Relaxed structures: BaPdZn2

In BaPdZn2, one Zn atom in 16 (site 2 of 2) was replaced by Ga or Hg. All runs used one cell of 32 atoms, in which the atoms and the lattice relaxed.

BaPdZn2 (R3m), relaxed in r2SCAN+SOC:
{"group": "R3m", "cell": {"a": 4.456, "c": 16.953}, "sites": [["Ba", "3a", 0, 0, 0.9991], ["Pd", "3a", 0, 0, 0.8111], ["Zn", "3a", 0, 0, 0.1875], ["Zn", "3a", 0, 0, 0.4885]]}

BaPdZn2 (R3m), relaxed in HSE06:
{"group": "R3m", "cell": {"a": 4.517, "c": 16.975}, "sites": [["Ba", "3a", 0, 0, 0.0009], ["Pd", "3a", 0, 0, 0.1879], ["Zn", "3a", 0, 0, 0.5122], ["Zn", "3a", 0, 0, 0.8128]]}

Ga substituting for Zn (site 2 of 2) in BaPdZn2 (R3m), 1 in 16, relaxed in r2SCAN:
{"group": "R3m", "cell": {"a": 8.91, "c": 34.006}, "sites": [["Ba", "3a", 0, 0, 0.4991], ["Ba", "3a", 0, 0, 0.9991], ["Ba", "9b", 0.0002, 0.5001, 0.9996], ["Ba", "9b", 0.1673, 0.3347, 0.8331], ["Ga", "3a", 0, 0, 0.0963], ["Pd", "3a", 0, 0, 0.4054], ["Pd", "3a", 0, 0, 0.9056], ["Pd", "9b", 0, 0.5, 0.906], ["Pd", "9b", 0.1675, 0.335, 0.7388], ["Zn", "3a", 0, 0, 0.2445], ["Zn", "3a", 0, 0, 0.5931], ["Zn", "3a", 0, 0, 0.7428], ["Zn", "9b", 0.0001, 0.5, 0.5938], ["Zn", "9b", 0.1667, 0.3334, 0.5777], ["Zn", "9b", 0.1671, 0.3342, 0.4267], ["Zn", "9b", 0.1671, 0.3342, 0.0774]]}

Ga substituting for Zn (site 2 of 2) in BaPdZn2 (R3m), 1 in 16, relaxed in PBEsol:
{"group": "R3m", "cell": {"a": 8.847, "c": 33.35}, "sites": [["Ba", "3a", 0, 0, 0.4992], ["Ba", "3a", 0, 0, 0.999], ["Ba", "9b", 0.0002, 0.5001, 0.9995], ["Ba", "9b", 0.167, 0.3341, 0.8331], ["Ga", "3a", 0, 0, 0.0964], ["Pd", "3a", 0, 0, 0.4051], ["Pd", "3a", 0, 0, 0.9052], ["Pd", "9b", 0, 0.5, 0.9056], ["Pd", "9b", 0.1676, 0.3353, 0.7388], ["Zn", "3a", 0, 0, 0.2442], ["Zn", "3a", 0, 0, 0.5937], ["Zn", "3a", 0, 0, 0.7429], ["Zn", "9b", 0.1667, 0.3333, 0.9276], ["Zn", "9b", 0.1667, 0.3334, 0.5777], ["Zn", "9b", 0.167, 0.334, 0.427], ["Zn", "9b", 0.1674, 0.3349, 0.0772]]}

Ga substituting for Zn (site 2 of 2) in BaPdZn2 (R3m), 1 in 16, relaxed in r2SCAN+SOC:
{"group": "R3m", "cell": {"a": 8.907, "c": 34.016}, "sites": [["Ba", "3a", 0, 0, 0.4991], ["Ba", "3a", 0, 0, 0.9992], ["Ba", "9b", 0.0001, 0.5001, 0.9996], ["Ba", "9b", 0.1673, 0.3347, 0.8331], ["Ga", "3a", 0, 0, 0.0963], ["Pd", "3a", 0, 0, 0.4055], ["Pd", "3a", 0, 0, 0.9056], ["Pd", "9b", 0, 0.5, 0.906], ["Pd", "9b", 0.1675, 0.335, 0.7388], ["Zn", "3a", 0, 0, 0.2444], ["Zn", "3a", 0, 0, 0.5931], ["Zn", "3a", 0, 0, 0.7428], ["Zn", "9b", 0, 0.5, 0.5938], ["Zn", "9b", 0.1667, 0.3335, 0.5776], ["Zn", "9b", 0.1671, 0.3342, 0.4267], ["Zn", "9b", 0.1671, 0.3342, 0.0774]]}

Ga substituting for Zn (site 2 of 2) in BaPdZn2 (R3m), 1 in 16, relaxed in HSE06:
{"group": "R3m", "cell": {"a": 9.025, "c": 34.061}, "sites": [["Ba", "3a", 0, 0, 0.0011], ["Ba", "3a", 0, 0, 0.501], ["Ba", "9b", 0.0023, 0.5012, 0.5004], ["Ba", "9b", 0.1668, 0.3336, 0.3338], ["Ga", "3a", 0, 0, 0.9045], ["Pd", "3a", 0, 0, 0.094], ["Pd", "3a", 0, 0, 0.5941], ["Pd", "9b", 0, 0.5, 0.0934], ["Pd", "9b", 0.0023, 0.5012, 0.5939], ["Zn", "3a", 0, 0, 0.2575], ["Zn", "3a", 0, 0, 0.4071], ["Zn", "3a", 0, 0, 0.756], ["Zn", "9b", 0.0001, 0.5001, 0.756], ["Zn", "9b", 0.0005, 0.5003, 0.256], ["Zn", "9b", 0.0008, 0.5004, 0.9068], ["Zn", "9b", 0.1667, 0.3333, 0.7398]]}

Hg substituting for Zn (site 2 of 2) in BaPdZn2 (R3m), 1 in 16, relaxed in r2SCAN:
{"group": "R3m", "cell": {"a": 8.947, "c": 33.959}, "sites": [["Ba", "3a", 0, 0, 0.5003], ["Ba", "3a", 0, 0, 0.9987], ["Ba", "9b", 0.0007, 0.5003, 0.0007], ["Ba", "9b", 0.1688, 0.3376, 0.8335], ["Hg", "3a", 0, 0, 0.898], ["Pd", "3a", 0, 0, 0.0928], ["Pd", "3a", 0, 0, 0.5941], ["Pd", "9b", 0.1668, 0.3335, 0.4274], ["Pd", "9b", 0.1707, 0.3414, 0.9302], ["Zn", "3a", 0, 0, 0.2565], ["Zn", "3a", 0, 0, 0.4068], ["Zn", "3a", 0, 0, 0.7562], ["Zn", "9b", 0.0002, 0.5001, 0.9064], ["Zn", "9b", 0.0037, 0.5019, 0.2574], ["Zn", "9b", 0.1667, 0.3334, 0.7397], ["Zn", "9b", 0.1667, 0.3335, 0.0888]]}

Hg substituting for Zn (site 2 of 2) in BaPdZn2 (R3m), 1 in 16, relaxed in PBEsol:
{"group": "R3m", "cell": {"a": 8.882, "c": 33.284}, "sites": [["Ba", "3a", 0, 0, 0.5004], ["Ba", "3a", 0, 0, 0.9989], ["Ba", "9b", 0.0006, 0.5003, 0.0007], ["Ba", "9b", 0.1691, 0.3381, 0.8334], ["Hg", "3a", 0, 0, 0.898], ["Pd", "3a", 0, 0, 0.0932], ["Pd", "3a", 0, 0, 0.5944], ["Pd", "9b", 0.1667, 0.3335, 0.4278], ["Pd", "9b", 0.1704, 0.3408, 0.9303], ["Zn", "3a", 0, 0, 0.2565], ["Zn", "3a", 0, 0, 0.4064], ["Zn", "3a", 0, 0, 0.7566], ["Zn", "9b", 0.0002, 0.5001, 0.9061], ["Zn", "9b", 0.0002, 0.5001, 0.4059], ["Zn", "9b", 0.0032, 0.5016, 0.2573], ["Zn", "9b", 0.1667, 0.3335, 0.0889]]}

Hg substituting for Zn (site 2 of 2) in BaPdZn2 (R3m), 1 in 16, relaxed in r2SCAN+SOC:
{"group": "R3m", "cell": {"a": 8.943, "c": 33.967}, "sites": [["Ba", "3a", 0, 0, 0.5003], ["Ba", "3a", 0, 0, 0.9986], ["Ba", "9b", 0.0004, 0.5002, 0.0007], ["Ba", "9b", 0.1684, 0.3368, 0.8336], ["Hg", "3a", 0, 0, 0.8983], ["Pd", "3a", 0, 0, 0.0927], ["Pd", "3a", 0, 0, 0.5941], ["Pd", "9b", 0.1667, 0.3335, 0.4274], ["Pd", "9b", 0.1706, 0.3411, 0.9301], ["Zn", "3a", 0, 0, 0.2571], ["Zn", "3a", 0, 0, 0.4068], ["Zn", "3a", 0, 0, 0.7561], ["Zn", "9b", 0.0003, 0.5001, 0.9064], ["Zn", "9b", 0.0032, 0.5016, 0.257], ["Zn", "9b", 0.1667, 0.3334, 0.0889], ["Zn", "9b", 0.1667, 0.3334, 0.7397]]}

Hg substituting for Zn (site 2 of 2) in BaPdZn2 (R3m), 1 in 16, relaxed in HSE06:
{"group": "R3m", "cell": {"a": 9.067, "c": 33.984}, "sites": [["Ba", "3a", 0, 0, 0.001], ["Ba", "3a", 0, 0, 0.4996], ["Ba", "9b", 0.0031, 0.5016, 0.4997], ["Ba", "9b", 0.1668, 0.3337, 0.3327], ["Hg", "3a", 0, 0, 0.1008], ["Pd", "3a", 0, 0, 0.4064], ["Pd", "3a", 0, 0, 0.9074], ["Pd", "9b", 0.0002, 0.5001, 0.9065], ["Pd", "9b", 0.0084, 0.5042, 0.4039], ["Zn", "3a", 0, 0, 0.2433], ["Zn", "3a", 0, 0, 0.5931], ["Zn", "3a", 0, 0, 0.7424], ["Zn", "9b", 0.0001, 0.5, 0.2442], ["Zn", "9b", 0.1667, 0.3333, 0.9269], ["Zn", "9b", 0.1668, 0.3335, 0.4268], ["Zn", "9b", 0.1682, 0.3365, 0.0763]]}
